Relaxed structures: SrAl2ZrO6

In SrAl2ZrO6, every Zr atom was replaced by Ti, Sn or Hf. Each began in the structure of SrAl2ZrO6, and the atoms and the lattice relaxed within its symmetry.

SrAl2TiO6 (P4/mmm), held on the lattice of SrAl2ZrO6, relaxed in PBEsol (VASP):
{"group": "P4/mmm", "cell": {"a": 3.679, "c": 7.378}, "sites": [["Al", "2g", 0, 0, 0.2435], ["O", "1a", 0, 0, 0], ["O", "1b", 0, 0, 0.5], ["O", "4i", 0, 0.5, 0.2146], ["Sr", "1d", 0.5, 0.5, 0.5], ["Ti", "1c", 0.5, 0.5, 0]]}
